Relaxed structures: InAl2P2As

In InAl2P2As, every P atom was replaced by N or Sb. Each began in the structure of InAl2P2As, and the atoms and the lattice relaxed within its symmetry.

InAl2N2As (Imm2), relaxed in PBEsol (VASP):
{"group": "Imm2", "cell": {"a": 3.11, "b": 11.58, "c": 5.013}, "sites": [["Al", "4d", 0, 0.2039, 0.0382], ["As", "2a", 0, 0, 0.8297], ["In", "2b", 0, 0.5, 0.8575], ["N", "4d", 0, 0.3007, 0.7433]]}

InAl2Sb2As (Imm2), relaxed in PBEsol (VASP):
{"group": "Imm2", "cell": {"a": 4.349, "b": 12.945, "c": 6.124}, "sites": [["Al", "4d", 0, 0.1589, 0.9899], ["As", "2a", 0, 0, 0.7697], ["In", "2b", 0, 0.5, 0.0208], ["Sb", "4d", 0, 0.3279, 0.7398]]}
